Trigonal Sc3Cu2Ru from first principles

Sc3Cu2Ru was modelled from ScRu (Pm-3m) by replacing 66.7% of the Ru by Cu in an ordered pattern.

VASP relaxed the cell in PBE, with PBE PAW potentials (Sc_sv, Cu, Ru_pv), a 500 eV cutoff, Gaussian smearing of 0.1 eV.

Computing times, on virtual CPUs of a shared server
Method | k-points | One run
PBE (VASP) | 9×9×6 | 1.9 min on 1 CPU
One run is the wall time to compute the 6-atom cell from scratch, at fixed geometry with those k-points, plus any analysis of its bands, orbitals and charges, which differs between methods.

The plasma energy is the unscreened one, from the bands' slopes on the Fermi surface, which was sampled on a fine grid of its own, and not on the k-mesh. It is not the plasmon's energy, which is shifted by transitions between bands. Among metals that have been measured, Drude fits to optical data mostly come within 10% of such values for simple and noble metals. They are up to about 40% lower for transition metals and their compounds, and lower still for strongly correlated ones. The mean over directions is a root mean square. The product ρλ of resistivity and mean free path follows from the Fermi surface alone, which was sampled on a fine grid of its own, and not on the k-mesh. It assumes one mean free path λ for all electrons, and gives neither ρ nor λ by itself. The smaller it is, the less resistivity a thin film's or wire's surfaces add. As a guide to real films it is rough: among metals that have been measured, fits to resistivity against thickness match it for some, and are larger for most, at times tenfold. The mean over directions is a harmonic one.

The crystal is trigonal (P-3m1). Its primitive cell in fractional coordinates:
a, b, c = 4.577, 4.577, 5.64 Å; α, β, γ = 90°, 90°, 60°
Sc 0.3333 0.3333 0.8333
Sc 0.6667 0.6667 0.1724
Sc 0 0 0.4943
Cu 0 0 0.0048
Cu 0.6667 0.6667 0.6619
Ru 0.3333 0.3333 0.3333

At 0 K, PBE finds no imaginary vibration at the zone centre. Its PBE energy of mixing from ScRu and ScCu in the Pm-3m structure is −38 meV/atom.

Method | Formation energy (eV/atom) | Volume per atom (Å³) | Drude plasma energy (mean over directions), in eV | Resistivity times mean free path, ρλ (mean over directions), in 10⁻¹⁶ Ω m²
PBE | −0.389 | 17.06 | 4.80 | 10.4

It has no band gap in PBE.